Relaxed structures from a DFT study of Mg on Ga's site in Ga2O3 (C2/m)

They can include metastable forms and reference structures, such as a clean host or a free molecule. Learned potentials proposed many of the starting structures, and made any amorphous part.

A periodic cell (Ga31MgO48, charge -1), relaxed in r2SCAN:
80
Lattice="7.5168 1.5199 -5.6385 -6.1282 7.5993 -0.0024 4.7396 7.5993 5.6432" pbc="T T T"
O 3.419 6.077 -5.285
Ga 5.33 3.046 -4.589
Ga 5.305 6.081 -4.595
O 7.183 3.075 -4.284
O 1.054 7.564 -4.286
Ga 8.191 4.543 -3.986
Ga 2.067 6.1 -3.979
Mg 2.118 9.119 -3.983
O 4.924 1.52 -3.441
O 4.925 4.571 -3.43
O 4.95 7.601 -3.437
O 2.569 3.037 -2.194
O 2.565 6.078 -2.201
O 8.686 7.604 -2.211
O 2.565 12.163 -2.212
O 2.59 9.121 -2.135
Ga 5.425 4.561 -1.665
Ga -0.697 6.072 -1.677
Ga 5.413 7.602 -1.663
Ga -0.686 9.121 -1.686
Ga 5.414 10.632 -1.665
O 0.304 4.556 -1.377
O 6.422 6.083 -1.38
O 0.29 7.593 -1.368
O 6.421 9.117 -1.372
O 0.293 10.646 -1.366
O 6.417 12.151 -1.371
Ga 8.336 6.077 -1.054
Ga 2.213 7.62 -1.057
Ga 2.213 10.624 -1.06
Ga 2.219 1.503 -1.035
Ga 2.21 4.564 -1.04
Ga 8.335 9.121 -1.039
O -2.015 6.054 -0.362
O -2.007 9.144 -0.363
O 10.213 9.12 -0.364
O 4.086 13.665 -0.368
O 4.096 4.568 -0.35
O 4.106 7.592 -0.329
O 4.104 10.644 -0.334
O -4.035 7.601 0.276
O 8.169 7.596 0.344
O 2.033 12.155 0.349
O 2.038 3.05 0.358
O 2.035 6.088 0.357
O 2.035 9.119 0.397
O 8.165 10.64 0.36
Ga -2.222 7.598 1.02
Ga -2.207 10.64 1.038
Ga 3.924 12.153 1.042
Ga 3.94 15.194 1.048
Ga 3.925 6.086 1.052
Ga 3.92 9.121 1.064
O -0.303 4.567 1.375
O 5.839 6.082 1.366
O -0.311 7.604 1.378
O 5.837 9.126 1.373
O -0.301 10.65 1.386
O 5.832 12.152 1.386
Ga 0.691 6.084 1.654
Ga 6.837 7.604 1.652
Ga 0.686 9.123 1.671
Ga 6.84 10.644 1.677
Ga 0.709 12.164 1.665
O 3.568 4.563 2.204
O 3.573 7.598 2.22
O -2.559 9.121 2.198
O 3.563 10.643 2.217
O 3.537 13.662 2.202
O 1.161 9.123 3.443
O 1.166 12.162 3.441
O 1.202 15.199 3.405
Ga 4.048 7.597 3.997
Ga 4.043 10.636 3.99
Ga -2.088 12.156 3.976
O 5.048 9.12 4.245
O -1.084 13.673 4.239
Ga 0.808 10.645 4.605
Ga 0.825 13.698 4.602
O 2.694 10.65 5.278

A periodic cell (Ga31MgO48, charge +1), relaxed in r2SCAN:
80
Lattice="7.5168 1.5199 -5.6385 -6.1282 7.5993 -0.0024 4.7396 7.5993 5.6432" pbc="T T T"
O 3.421 6.08 -5.309
Ga 5.33 3.08 -4.579
Ga 5.314 6.088 -4.621
O 7.164 3.216 -4.256
Mg 2.284 9.456 -4.252
Ga 8.2 4.662 -3.959
Ga 2.265 6.063 -3.878
O 1.411 7.769 -3.74
O 4.911 7.616 -3.465
O 5.007 1.532 -3.414
O 4.873 4.6 -3.436
O 2.078 8.536 -2.609
O 2.588 3.005 -2.232
O 8.731 7.629 -2.183
O 2.572 12.197 -2.173
O 2.624 5.953 -2.107
Ga 5.386 4.568 -1.675
Ga 5.409 7.598 -1.701
Ga -0.604 9.09 -1.655
Ga 5.415 10.621 -1.712
Ga -0.678 6.017 -1.644
Ga 5.44 13.667 -1.63
O 0.31 4.494 -1.384
O 6.408 6.085 -1.37
O 6.418 9.114 -1.385
O 0.332 10.667 -1.396
O 6.422 12.125 -1.395
O 0.246 7.524 -1.191
Ga 2.281 1.473 -1.14
Ga 2.201 4.458 -1.009
Ga 8.326 6.137 -1.037
Ga 2.155 7.451 -0.981
Ga 8.334 9.152 -1.047
Ga 2.134 10.833 -0.884
O -2.007 6.023 -0.369
O 4.045 7.638 -0.403
O -1.969 9.161 -0.376
O 4.038 10.64 -0.423
O 4.1 4.538 -0.322
O 10.25 9.096 -0.308
O 4.115 13.73 -0.302
O -3.936 7.594 0.141
O 2.011 9.153 0.241
O 8.122 7.623 0.338
O 8.18 10.63 0.345
O 2.033 3.018 0.372
O 2.029 6.041 0.409
O 2.036 12.252 0.422
Ga -2.171 7.589 0.969
Ga 3.913 9.13 1.001
Ga -2.215 10.614 1.046
Ga 3.893 6.05 1.066
Ga 3.973 12.211 1.074
Ga 3.799 15.247 1.071
O 5.805 9.167 1.329
O -0.317 4.641 1.404
O 5.777 6.101 1.375
O -0.293 10.644 1.369
O 5.885 12.225 1.367
O -0.305 7.649 1.455
Ga 6.76 7.63 1.61
Ga 6.835 10.665 1.644
Ga 0.688 6.134 1.703
Ga 0.73 9.149 1.653
Ga 0.645 12.193 1.682
O 3.578 4.534 2.239
O 3.548 7.614 2.182
O -2.687 9.067 2.181
O 3.582 10.657 2.165
O 3.671 13.735 2.215
O 1.226 15.168 3.321
O 1.227 9.129 3.421
O 1.161 12.162 3.429
Ga 4.025 7.578 3.965
Ga 4.036 10.585 3.963
O 5.059 9.077 4.243
O -1.109 13.675 4.377
Ga 0.85 13.69 4.55
Ga 0.818 10.64 4.591
O 2.695 10.651 5.264

A periodic cell (Ga31MgO48, charge +1, atomic moments summing to 1.7 μB), relaxed in r2SCAN:
80
Lattice="7.5168 1.5199 -5.6385 -6.1282 7.5993 -0.0024 4.7396 7.5993 5.6432" pbc="T T T"
O 3.425 6.083 -5.288
Ga 5.294 3.051 -4.607
Ga 5.308 6.088 -4.597
O 7.191 3.085 -4.315
O 1.062 7.561 -4.315
Ga 8.216 4.577 -3.983
Ga 2.089 6.071 -3.983
Mg 2.151 9.122 -4.008
O 4.965 1.52 -3.443
O 4.942 4.565 -3.432
O 4.938 7.609 -3.431
O 2.566 3.032 -2.2
O 2.563 6.084 -2.206
O 8.691 7.604 -2.208
O 2.56 12.154 -2.211
O 2.553 9.118 -2.143
Ga 5.419 4.564 -1.659
Ga -0.688 6.068 -1.67
Ga 5.423 7.598 -1.658
Ga -0.69 9.119 -1.672
Ga 5.425 10.634 -1.66
O 0.308 4.552 -1.373
O 6.422 6.078 -1.365
O 0.307 7.596 -1.386
O 6.422 9.115 -1.362
O 0.305 10.644 -1.39
O 6.422 12.154 -1.376
Ga 8.333 6.079 -1.052
Ga 2.237 1.505 -1.039
Ga 2.211 4.562 -1.042
Ga 2.218 7.603 -1.026
Ga 8.331 9.122 -1.043
Ga 2.215 10.635 -1.031
O 4.09 4.564 -0.352
O -2.006 6.058 -0.361
O -2.003 9.145 -0.359
O 10.213 9.121 -0.353
O 4.083 13.668 -0.363
O 4.101 7.598 -0.337
O 4.098 10.635 -0.344
O -4.024 7.602 0.262
O 8.159 7.599 0.343
O 2.04 3.043 0.354
O 2.036 6.084 0.357
O 2.034 9.12 0.389
O 8.156 10.637 0.359
O 2.035 12.159 0.353
Ga 3.919 6.081 1.049
Ga -2.215 7.598 1.016
Ga -2.209 10.641 1.04
Ga 3.922 12.151 1.04
Ga 3.907 15.19 1.03
Ga 3.914 9.12 1.058
O -0.305 4.573 1.377
O 5.824 6.079 1.386
O -0.306 7.607 1.361
O 5.821 9.123 1.389
O -0.299 10.649 1.361
O 5.826 12.152 1.375
Ga 6.824 7.602 1.641
Ga 0.696 6.088 1.658
Ga 0.691 9.126 1.671
Ga 6.827 10.641 1.67
Ga 0.707 12.165 1.662
O 3.564 4.563 2.207
O 3.573 7.597 2.222
O -2.571 9.115 2.202
O 3.561 10.639 2.217
O 3.559 13.672 2.203
O 1.168 9.123 3.442
O 1.166 12.167 3.439
O 1.194 15.203 3.397
Ga 4.029 7.596 3.992
Ga 4.03 10.648 3.988
Ga -2.097 12.145 3.976
O 5.03 9.12 4.319
O -1.097 13.673 4.31
Ga 0.807 10.644 4.602
Ga 0.847 13.699 4.598
O 2.692 10.647 5.284

A periodic cell (Ga31MgO48, atomic moments summing to 0.9 μB), relaxed in r2SCAN:
80
Lattice="7.5168 1.5199 -5.6385 -6.1282 7.5993 -0.0024 4.7396 7.5993 5.6432" pbc="T T T"
O 3.422 6.08 -5.287
Ga 5.313 3.051 -4.599
Ga 5.306 6.085 -4.595
O 7.19 3.08 -4.3
O 1.061 7.565 -4.301
Ga 8.204 4.562 -3.984
Ga 2.079 6.085 -3.981
Mg 2.141 9.122 -4.008
O 4.952 1.52 -3.439
O 4.935 4.568 -3.431
O 4.939 7.607 -3.435
O 2.57 3.034 -2.201
O 2.564 6.081 -2.204
O 8.691 7.605 -2.208
O 2.563 12.158 -2.211
O 2.561 9.12 -2.144
Ga 5.424 4.562 -1.66
Ga -0.689 6.07 -1.67
Ga 5.42 7.6 -1.662
Ga -0.682 9.121 -1.67
Ga 5.419 10.632 -1.664
O 0.309 4.552 -1.375
O 6.423 6.082 -1.377
O 0.298 7.593 -1.374
O 6.421 9.117 -1.369
O 0.298 10.647 -1.374
O 6.419 12.151 -1.369
Ga 8.333 6.079 -1.053
Ga 2.23 1.506 -1.04
Ga 2.212 4.562 -1.042
Ga 2.208 7.608 -1.037
Ga 8.332 9.121 -1.041
Ga 2.205 10.633 -1.04
O 4.092 4.567 -0.351
O -2.01 6.055 -0.361
O -2.006 9.145 -0.36
O 10.216 9.119 -0.356
O 4.085 13.666 -0.365
O 4.099 7.598 -0.338
O 4.096 10.638 -0.343
O -4.025 7.601 0.262
O 8.165 7.599 0.344
O 2.039 3.047 0.356
O 2.036 6.085 0.359
O 2.034 9.119 0.393
O 8.163 10.638 0.361
O 2.033 12.159 0.353
Ga 3.922 6.082 1.049
Ga -2.214 7.599 1.017
Ga -2.207 10.64 1.04
Ga 3.92 12.152 1.042
Ga 3.923 15.189 1.038
Ga 3.916 9.121 1.06
O -0.304 4.572 1.376
O 5.829 6.08 1.373
O -0.31 7.606 1.377
O 5.827 9.125 1.377
O -0.303 10.647 1.385
O 5.826 12.154 1.381
Ga 6.824 7.603 1.64
Ga 0.693 6.088 1.658
Ga 0.687 9.124 1.673
Ga 6.83 10.642 1.67
Ga 0.703 12.163 1.663
O 3.565 4.563 2.206
O 3.574 7.597 2.22
O -2.573 9.116 2.201
O 3.562 10.641 2.217
O 3.55 13.668 2.204
O 1.168 9.122 3.444
O 1.166 12.164 3.44
O 1.198 15.201 3.396
Ga 4.041 7.595 3.994
Ga 4.039 10.64 3.989
Ga -2.092 12.15 3.975
O 5.042 9.117 4.282
O -1.089 13.671 4.279
Ga 0.809 10.643 4.603
Ga 0.839 13.697 4.597
O 2.695 10.648 5.282

A periodic cell (Ga31MgO48, charge -1), relaxed in r2SCAN:
80
Lattice="7.5168 1.5199 -5.6385 -6.1282 7.5993 -0.0024 4.7396 7.5993 5.6432" pbc="T T T"
O 3.414 6.057 -5.29
Ga 5.322 3.042 -4.595
Ga 5.313 6.102 -4.585
O 7.23 3.042 -4.256
O 1.098 7.6 -4.265
Ga 8.229 4.563 -3.969
Ga 2.097 6.082 -3.975
Ga 2.118 9.119 -3.993
O 4.961 1.52 -3.441
O 4.957 4.551 -3.436
O 4.896 7.539 -3.409
O 2.551 3.041 -2.21
O 2.547 6.073 -2.198
O 8.706 7.594 -2.193
O 2.556 9.114 -2.204
O 2.559 12.163 -2.194
Ga 5.431 4.559 -1.663
Ga -0.715 6.074 -1.656
Ga 5.417 7.588 -1.682
Ga -0.711 9.124 -1.66
Ga 5.419 10.635 -1.687
O 0.297 4.557 -1.38
O 6.43 6.076 -1.354
O 0.289 7.598 -1.383
O 6.419 9.112 -1.367
O 0.306 10.64 -1.381
O 6.427 12.15 -1.36
Ga 2.217 1.51 -1.033
Ga 2.203 4.554 -1.04
Ga 8.335 6.08 -1.037
Ga 2.197 7.595 -1.043
Ga 8.331 9.12 -1.049
Ga 2.21 10.634 -1.048
O 4.096 4.567 -0.358
O -2.046 6.016 -0.383
O 4.092 7.6 -0.35
O 10.228 9.116 -0.352
O -2.044 9.179 -0.387
O 4.097 10.64 -0.35
O 4.1 13.676 -0.355
O 2.025 3.056 0.347
O -4.145 7.596 0.296
O 2.04 6.077 0.355
O 8.17 7.598 0.357
O 2.043 9.125 0.353
O 8.166 10.629 0.359
O 2.04 12.158 0.359
Ga 3.927 6.08 1.039
Mg -2.215 7.598 1.036
Ga 3.927 9.12 1.041
Ga -2.207 10.615 1.044
Ga 3.928 12.157 1.044
Ga 3.932 15.198 1.047
O -0.287 4.56 1.387
O 5.837 6.081 1.372
O -0.26 7.6 1.394
O 5.834 9.119 1.373
O -0.289 10.638 1.373
O 5.833 12.161 1.377
Ga 0.702 6.091 1.668
Ga 6.834 7.601 1.662
Ga 0.702 9.109 1.665
Ga 6.828 10.641 1.663
Ga 0.7 12.157 1.664
O 3.571 4.565 2.197
O 3.571 7.601 2.205
O -2.619 9.176 2.224
O 3.57 10.639 2.206
O 3.573 13.677 2.201
O 1.187 9.124 3.443
O 1.165 12.152 3.434
O 1.189 15.195 3.423
Ga 4.049 7.592 3.98
Ga 4.04 10.638 3.984
Ga -2.087 12.144 3.967
O -1.091 13.665 4.248
O 5.038 9.118 4.253
Ga 0.816 10.638 4.601
Ga 0.826 13.682 4.609
O 2.708 10.628 5.292

A periodic cell (Ga31MgO48, charge +1), relaxed in r2SCAN:
80
Lattice="7.5168 1.5199 -5.6385 -6.1282 7.5993 -0.0024 4.7396 7.5993 5.6432" pbc="T T T"
O 3.457 6.072 -5.278
Ga 5.402 5.921 -4.841
Ga 5.34 3.009 -4.611
O 7.239 3.066 -4.284
O 1.107 7.595 -4.307
Ga 8.238 4.576 -3.973
Ga 2.082 6.072 -4.003
Ga 2.119 9.125 -4.014
O 4.968 4.607 -3.513
O 4.978 1.523 -3.435
O 4.722 8.356 -3.101
O 4.724 9.883 -3.107
O 2.569 3.053 -2.201
O 2.563 6.122 -2.231
O 8.765 7.576 -2.198
O 2.296 9.131 -2.185
O 2.6 12.156 -2.206
Ga 5.434 4.634 -1.751
Ga -0.714 6.048 -1.682
Ga -0.644 9.154 -1.681
O 6.431 6.157 -1.494
Ga 5.47 7.693 -1.486
Ga 5.47 10.558 -1.497
O 6.398 12.112 -1.462
O 0.299 4.54 -1.364
O 0.221 7.576 -1.297
O 0.25 10.726 -1.336
O 6.534 9.124 -1.16
Ga 2.224 1.507 -1.05
Ga 2.195 4.595 -1.093
Ga 8.351 6.084 -1.039
Ga 2.154 7.614 -1.041
Ga 8.426 9.103 -1.043
Ga 2.171 10.65 -1.037
O 4.1 4.668 -0.445
O -2.032 5.958 -0.354
O -2.007 9.229 -0.364
O 4.11 13.649 -0.364
O 4.055 7.635 -0.314
O 10.261 9.103 -0.34
O 4.061 10.622 -0.317
O 2.031 6.074 0.333
O -4.126 7.588 0.272
O 2.01 12.171 0.341
O 2.083 3.03 0.381
O 8.199 7.576 0.368
O 2.012 9.134 0.37
O 8.197 10.655 0.365
Mg -2.107 7.595 0.793
Ga -2.121 10.803 0.791
Ga 3.908 6.127 1.047
Ga 3.921 12.154 1.033
Ga 3.89 9.125 1.085
Ga 3.946 15.184 1.051
O 5.835 6.091 1.321
O 5.846 12.136 1.342
O -0.313 4.582 1.395
O 5.818 9.107 1.44
O -0.342 10.614 1.417
O -0.279 7.585 1.467
Ga 0.731 6.096 1.677
Ga 6.86 7.596 1.675
Ga 0.7 9.096 1.678
Ga 6.853 10.62 1.661
Ga 0.683 12.156 1.661
O 3.578 4.53 2.132
O 3.532 7.598 2.229
O 3.538 10.655 2.199
O 3.583 13.661 2.194
O 1.194 9.105 3.44
O 1.149 12.143 3.432
O 1.243 15.177 3.434
Ga 4.092 10.602 3.928
Ga -2.127 12.125 3.922
Ga 4.068 7.573 3.985
O 5.068 9.093 4.245
O -1.097 13.627 4.202
Ga 0.806 10.608 4.56
Ga 0.796 13.67 4.597
O 2.731 10.558 5.204

A periodic cell (Ga31MgO48, atomic moments summing to 0.9 μB), relaxed in r2SCAN:
80
Lattice="7.5168 1.5199 -5.6385 -6.1282 7.5993 -0.0024 4.7396 7.5993 5.6432" pbc="T T T"
O 3.416 6.065 -5.287
Ga 5.316 3.042 -4.598
Ga 5.312 6.088 -4.601
O 7.221 3.047 -4.262
O 1.086 7.6 -4.258
Ga 8.222 4.566 -3.976
Ga 2.085 6.08 -3.985
Ga 2.097 9.122 -4.005
O 4.959 1.519 -3.439
O 4.956 4.555 -3.438
O 4.926 7.544 -3.405
O 2.554 3.042 -2.211
O 2.553 6.081 -2.208
O 8.704 7.598 -2.199
O 2.563 9.113 -2.218
O 2.569 12.159 -2.205
Ga 5.434 4.556 -1.666
Ga -0.717 6.068 -1.658
Ga 5.433 7.584 -1.658
Ga -0.715 9.128 -1.661
Ga 5.43 10.637 -1.663
O 0.303 4.558 -1.377
O 6.439 6.069 -1.354
O 0.286 7.598 -1.352
O 6.429 9.112 -1.379
O 0.311 10.636 -1.38
O 6.431 12.154 -1.362
Ga 2.214 10.637 -1.05
Ga 2.214 1.513 -1.034
Ga 2.21 4.556 -1.044
Ga 8.342 6.079 -1.039
Ga 2.209 7.597 -1.044
Ga 8.337 9.121 -1.042
O 4.098 4.572 -0.362
O -2.047 6.018 -0.38
O 4.095 7.6 -0.351
O 10.227 9.119 -0.352
O -2.044 9.181 -0.383
O 4.095 10.636 -0.352
O 4.099 13.676 -0.357
O 2.028 3.054 0.35
O 2.042 6.081 0.347
O -4.147 7.598 0.3
O 2.046 9.123 0.345
O 8.171 7.598 0.354
O 8.166 10.632 0.356
O 2.041 12.158 0.355
Ga 3.93 6.082 1.04
Mg -2.225 7.598 1.015
Ga 3.931 9.121 1.044
Ga -2.205 10.633 1.031
Ga 3.925 12.156 1.043
Ga 3.926 15.198 1.042
O -0.292 4.567 1.379
O 5.838 6.085 1.37
O -0.261 7.603 1.364
O 5.837 9.118 1.366
O -0.289 10.64 1.365
O 5.828 12.158 1.373
Ga 0.715 6.084 1.664
Ga 6.837 7.603 1.663
Ga 0.715 9.123 1.659
Ga 6.828 10.64 1.661
Ga 0.703 12.162 1.661
O 3.57 4.565 2.195
O 3.566 7.601 2.203
O -2.59 9.174 2.227
O 3.566 10.639 2.206
O 3.569 13.678 2.203
O 1.183 9.122 3.436
O 1.167 12.154 3.433
O 1.193 15.197 3.426
Ga 4.046 7.593 3.978
Ga 4.043 10.637 3.981
Ga -2.086 12.149 3.966
O 5.04 9.118 4.253
O -1.091 13.669 4.253
Ga 0.819 10.64 4.599
Ga 0.821 13.682 4.607
O 2.707 10.628 5.286

A periodic cell (Ga31MgO48, charge +1), relaxed in r2SCAN:
80
Lattice="7.5168 1.5199 -5.6385 -6.1282 7.5993 -0.0024 4.7396 7.5993 5.6432" pbc="T T T"
Ga 5.348 6.004 -4.736
Ga 5.333 3.009 -4.631
O 3.664 8.361 -4.445
O 7.306 2.967 -4.305
O 1.051 7.58 -4.234
Ga 8.236 4.544 -3.993
Ga 2.131 6.099 -4.006
Ga 1.985 9.048 -3.717
O 4.717 7.634 -3.556
O 5.002 4.551 -3.497
O 4.945 1.523 -3.448
O 2.608 3.173 -2.312
O 2.59 6.163 -2.213
O 8.702 7.591 -2.19
O 2.514 12.171 -2.208
O 2.593 9.139 -2.04
Ga 5.41 4.584 -1.705
Ga -0.692 6.09 -1.705
Ga -0.726 9.152 -1.673
Ga 5.358 10.685 -1.72
Ga 5.317 7.669 -1.628
O 6.351 6.163 -1.498
O 0.327 4.59 -1.401
O 0.272 7.63 -1.372
O 6.368 9.143 -1.447
O 0.291 10.662 -1.415
O 6.42 12.156 -1.397
Ga 2.259 1.703 -1.229
Ga 2.228 4.638 -1.07
Ga 8.295 6.096 -1.062
Ga 8.311 9.102 -1.06
Ga 2.189 10.682 -0.978
Ga 2.158 7.615 -0.943
O 4.105 4.592 -0.363
O -2.037 6.015 -0.418
O 10.239 9.107 -0.356
O -2.115 9.176 -0.435
O 4.078 13.696 -0.363
O 4.067 7.621 -0.295
O 4.095 10.673 -0.332
O 2.023 3.074 0.296
O 8.17 10.611 0.314
O 2.008 12.196 0.331
O 8.181 13.563 0.296
O 2.053 6.084 0.361
O 8.13 7.608 0.353
O 2.039 9.152 0.412
Mg -2.055 7.707 0.932
Ga -2.235 10.666 1.048
Ga 3.919 12.193 1.031
Ga 3.901 15.198 1.017
Ga 3.939 6.098 1.075
Ga 3.927 9.143 1.081
O -0.318 10.614 1.328
O -0.306 4.558 1.362
O 5.848 6.088 1.388
O -0.218 7.573 1.389
O 5.849 9.13 1.409
O 5.825 12.213 1.352
Ga 6.81 10.688 1.568
Ga 0.668 12.132 1.621
Ga 0.728 6.059 1.677
Ga 6.838 7.602 1.707
Ga 0.694 9.109 1.686
O 3.582 4.595 2.223
O 3.614 7.612 2.247
O -2.641 9.187 2.172
O 3.593 10.672 2.204
O 3.503 13.7 2.19
O 1.192 9.085 3.437
O 1.189 12.073 3.373
O 1.118 15.197 3.54
Ga 4.094 7.606 4.016
Ga 4.089 10.654 3.959
Ga -2.073 12.176 4.001
O 5.104 9.139 4.292
O -1.031 13.681 4.36
Ga 0.882 13.532 4.526
Ga 0.81 10.574 4.558
O 2.747 10.583 5.245

A periodic cell (Ga63MgO96, charge -1), relaxed in r2SCAN:
160
Lattice="0 -12.1589 0 10.8679 0 5.6456 -2.7772 -6.0795 11.2817" pbc="T T T"
O -0.299 -10.639 1.386
O -0.302 -7.598 1.38
O -0.303 -4.559 1.38
O -0.3 -1.519 1.385
Ga 0.726 -12.159 1.646
Ga 0.704 -9.12 1.663
Ga 0.699 -6.078 1.66
Ga 0.704 -3.037 1.663
O 3.501 -10.58 2.23
O 3.564 -7.592 2.2
O 3.564 -4.572 2.2
O 3.499 -1.585 2.231
O 1.159 -12.16 3.437
O 1.154 -9.112 3.442
O 1.169 -6.081 3.435
O 1.154 -3.049 3.442
Ga 4.026 -10.638 3.956
Ga 4.038 -7.608 3.971
Ga 4.038 -4.561 3.971
Ga 4.025 -1.532 3.957
O 5.024 -12.164 4.277
O 5.039 -9.12 4.285
O 5.035 -6.084 4.268
O 5.039 -3.048 4.286
Ga 0.818 -13.681 4.592
Ga 6.936 -12.16 4.591
Ga 0.819 -10.64 4.592
Ga 6.944 -9.121 4.601
Ga 0.81 -7.598 4.595
Ga 6.941 -6.08 4.599
Ga 0.811 -4.563 4.595
Ga 6.943 -3.041 4.6
O 2.7 -13.68 5.295
O 8.833 -12.161 5.293
O 2.701 -10.64 5.294
O 8.833 -9.118 5.295
O 2.701 -7.601 5.282
O 8.828 -6.081 5.294
O 2.701 -4.56 5.283
O 8.832 -3.046 5.295
O 0.644 -12.159 5.995
O 6.778 -10.641 6.003
O 0.641 -9.117 5.995
O 6.774 -7.598 6.002
O 0.642 -6.08 5.99
O 6.774 -4.562 6.002
O 0.64 -3.042 5.995
O 6.777 -1.52 6.002
Ga 2.534 -12.158 6.687
Ga 8.667 -10.643 6.691
Ga 2.531 -9.121 6.686
Ga 8.661 -7.601 6.692
Ga 2.532 -6.079 6.687
Ga 8.66 -4.56 6.692
Ga 2.531 -3.037 6.686
Ga 8.665 -1.519 6.691
O -1.692 -13.673 7.009
O 4.442 -12.156 7.027
O -1.692 -10.64 7.009
O 4.442 -9.117 7.021
O -1.693 -7.597 7.001
O 4.443 -6.077 7.012
O -1.693 -4.557 7.002
O 4.441 -3.036 7.021
Ga -0.698 -15.195 7.301
Ga 5.44 -13.675 7.305
Ga -0.691 -12.156 7.303
Ga 5.44 -10.636 7.305
Ga -0.697 -9.117 7.301
Ga 5.436 -7.596 7.307
Ga -0.696 -6.076 7.298
Ga 5.436 -4.556 7.307
O 2.172 -13.678 7.849
O 2.172 -10.639 7.849
O 2.178 -7.601 7.838
O 8.296 -6.081 7.85
O 2.178 -4.558 7.839
O 8.298 -12.161 7.853
O 8.3 -9.121 7.851
O 8.299 -3.041 7.851
O -0.235 -15.194 9.069
O 5.919 -13.677 9.078
O -0.221 -12.16 9.076
O 5.919 -10.638 9.078
O -0.235 -9.126 9.069
O 5.917 -7.596 9.078
O -0.204 -6.081 9.056
O 5.917 -4.561 9.078
Ga 2.644 -13.683 9.624
Ga 8.78 -12.164 9.623
Ga 2.644 -10.64 9.625
Ga 8.777 -9.124 9.623
Ga 2.626 -7.608 9.625
Ga 8.765 -6.084 9.624
Ga 2.628 -4.555 9.626
Ga 8.777 -3.045 9.623
O 3.652 -15.199 9.896
O 9.772 -13.684 9.916
O 3.647 -12.161 9.905
O 9.772 -10.642 9.916
O 3.651 -9.123 9.896
O 9.767 -7.6 9.91
O 3.635 -6.082 9.891
O 9.767 -4.568 9.91
Ga -0.567 -16.731 10.245
Ga 5.553 -15.199 10.236
Ga -0.577 -13.683 10.239
Ga 5.553 -12.158 10.236
Ga -0.578 -10.638 10.238
Ga 5.552 -9.117 10.236
Ga -0.568 -7.591 10.245
Ga 5.539 -6.079 10.241
O 1.298 -16.658 10.901
O 7.441 -15.195 10.929
O 1.311 -13.671 10.927
O 7.442 -12.159 10.928
O 1.31 -10.651 10.927
O 7.441 -9.123 10.929
O 1.297 -7.664 10.9
O 7.434 -6.08 10.931
O -0.763 -15.179 11.625
O 5.385 -13.676 11.635
O -0.751 -12.16 11.633
O 5.385 -10.641 11.635
O -0.763 -9.142 11.625
O 5.389 -7.607 11.633
O -0.799 -6.081 11.576
O 5.389 -4.552 11.633
Ga 1.136 -15.223 12.333
Ga 7.269 -13.677 12.328
Ga 1.145 -12.161 12.323
Ga 7.269 -10.64 12.328
Ga 1.136 -9.099 12.333
Ga 7.266 -7.599 12.33
Mg 1.133 -6.082 12.321
Ga 7.266 -4.559 12.33
O 3.06 -15.199 12.662
O 3.06 -12.159 12.659
O 3.059 -9.119 12.664
O 3.09 -6.08 12.676
Ga 4.05 -13.681 12.948
Ga 4.05 -10.635 12.948
Ga 4.048 -16.729 12.951
Ga 4.049 -7.589 12.951
O 6.909 -15.195 13.486
O 6.906 -12.159 13.486
O 6.909 -9.123 13.486
O 6.911 -6.08 13.49
O 4.538 -16.712 14.729
O 4.53 -13.677 14.723
O 4.531 -10.643 14.723
O 4.539 -7.608 14.73
Ga 7.385 -15.201 15.261
Ga 7.378 -12.164 15.26
Ga 7.385 -9.127 15.261
Ga 7.393 -6.085 15.266
O 8.38 -16.717 15.533
O 8.377 -13.678 15.546
O 8.376 -10.648 15.546
O 8.38 -7.61 15.533
